Computed properties of CoNiCuAl (I-4m2)

The starting structure is that of Co2NiAl (I4/mmm), with 1/2 of the Co replaced by Cu in one ordered arrangement.

Method
Structure relaxed by PBEsol in the program VASP. Also run on that structure: LAK (VASP). Relaxed separately: the machine-learned potential SevenNet-l3i5.

Computing times, on virtual CPUs of a shared server
Method | k-points | One run
PBEsol (VASP) | 15×15×15 | 4.2 min on 2 CPUs
LAK (VASP) | 15×15×15 | 22 min on 6 CPUs
SevenNet-l3i5 | n/a | under 1 s on 1 CPU
One run is the wall time to compute the 4-atom cell from scratch, at fixed geometry with those k-points, plus any analysis of its bands, orbitals and charges, which differs between methods.

The plasma energy is the unscreened one, from the bands' slopes on the Fermi surface, which was sampled on a fine grid of its own, and not on the k-mesh. It is not the plasmon's energy, which is shifted by transitions between bands. Among metals that have been measured, Drude fits to optical data mostly come within 10% of such values for simple and noble metals. They are up to about 40% lower for transition metals and their compounds, and lower still for strongly correlated ones. The mean over directions is a root mean square. Bulk CoNiCuAl was computed with parallel spins. At its relaxed geometry under PBEsol, the lower of two antiparallel starts ends within 15 meV per magnetic atom, so the true order is left open.

Structure
The crystal is tetragonal (I-4m2). Its primitive cell in extended XYZ format, in Å:
4
Lattice="-1.8012 1.8012 3.4573 1.8012 -1.8012 3.4573 1.8012 1.8012 -3.4573" pbc="T T T"
Al 0 0 0
Co 0 1.801 1.729
Ni 0 0 3.457
Cu 1.801 0 1.729

Stability
At 0 K, SevenNet-l3i5 finds no imaginary vibration in a supercell of 32 atoms.

Properties
Property | PBEsol | SevenNet-l3i5 | LAK
Formation energy (eV/atom) | −0.211 | −0.263 | n/a
Spin moment per atom (μB) | 0.22 | n/a | 0.50
Volume per atom (Å³) | 11.22 | 11.57 | n/a
Drude plasma energy (mean over directions), in eV | 4.23 | n/a | n/a

It has no band gap in PBEsol, and the states at the Fermi level are mainly Co d and Ni d.